Relaxed structures: NiSb

Films of NiSb with (10-10) faces were cut to different thicknesses. Each has the bulk's composition, and bare surfaces. The in-plane lattice was held at the bulk's, and all atoms relaxed.

The (10-10) surface of NiSb (P63/mmc), 13.8 Å film, relaxed in PBE (VASP):
16
Lattice="3.9699 0 0 0 5.1669 0 0 0 25.6089" pbc="T T F"
Sb 0 1.292 6.622
Ni 1.985 0.032 7.768
Ni 1.985 2.552 7.768
Sb 0 3.875 8.702
Sb 1.985 1.292 10.002
Ni 0 2.59 11.098
Ni 0 5.16 11.098
Sb 1.985 3.875 12.226
Sb 0 1.292 13.383
Ni 1.985 0.006 14.511
Ni 1.985 2.577 14.511
Sb 0 3.875 15.607
Sb 1.985 1.292 16.907
Ni 0 2.615 17.841
Ni 0 5.135 17.841
Sb 1.985 3.875 18.986
